Relaxed structures: ZrTi2PdSi4

Superlattices of ZrTi2PdSi4 and ZrHf2PdSi4 were built with (001) interfaces. Each has n planes of Ti and then n of Hf, and n was varied. Indices refer to the conventional cell of the ordered crystal (Pm). Each stands free: its atoms and lattice relaxed, so the two kinds of layer share one in-plane lattice. The two pure crystals are given unstrained, in the same structure.

ZrHfTiPdSi4 (Pm), 2 + 2 superlattice, relaxed in PBEsol (VASP):
{"group": "Pm", "cell": {"a": 5.103, "b": 3.723, "c": 13.369, "beta": 91.87}, "sites": [["Hf", "1a", 0.1326, 0, 0.5832], ["Hf", "1a", 0.3732, 0, 0.846], ["Pd", "1b", 0.6055, 0.5, 0.1726], ["Pd", "1b", 0.6167, 0.5, 0.6833], ["Si", "1a", 0.6278, 0, 0.5259], ["Si", "1a", 0.658, 0, 0.039], ["Si", "1a", 0.8429, 0, 0.2555], ["Si", "1a", 0.8544, 0, 0.7651], ["Si", "1b", 0.1414, 0.5, 0.2196], ["Si", "1b", 0.1452, 0.5, 0.724], ["Si", "1b", 0.3586, 0.5, 0.4653], ["Si", "1b", 0.3738, 0.5, 0.9883], ["Ti", "1a", 0.1544, 0, 0.0902], ["Ti", "1a", 0.3553, 0, 0.3307], ["Zr", "1b", 0.8686, 0.5, 0.3995], ["Zr", "1b", 0.8916, 0.5, 0.9118]]}
